Relaxed structures: Si2GeSn

In Si2GeSn, every Si atom was replaced by V, Zr or Pb. Each began in the structure of Si2GeSn, and the atoms and the lattice relaxed within its symmetry.

Si2GeSn (P-4m2), relaxed in SCAN (VASP):
{"group": "P-4m2", "cell": {"a": 4.082, "c": 5.809}, "sites": [["Ge", "1c", 0.5, 0.5, 0.5], ["Si", "2g", 0, 0.5, 0.7314], ["Sn", "1a", 0, 0, 0]]}

Si2GeSn (P-4m2), relaxed in vdW-DF-cx (SIESTA):
{"group": "P-4m2", "cell": {"a": 4.115, "c": 5.849}, "sites": [["Ge", "1c", 0.5, 0.5, 0.5], ["Si", "2g", 0, 0.5, 0.7321], ["Sn", "1a", 0, 0, 0]]}

Pb2GeSn (P-4m2), relaxed in SCAN (VASP):
{"group": "P-4m2", "cell": {"a": 4.618, "c": 6.538}, "sites": [["Ge", "1c", 0.5, 0.5, 0.5], ["Pb", "2g", 0, 0.5, 0.7345], ["Sn", "1a", 0, 0, 0]]}

Pb2GeSn (P-4m2), relaxed in vdW-DF-cx (SIESTA):
{"group": "P-4m2", "cell": {"a": 4.663, "c": 6.612}, "sites": [["Ge", "1c", 0.5, 0.5, 0.5], ["Pb", "2g", 0, 0.5, 0.7344], ["Sn", "1a", 0, 0, 0]]}
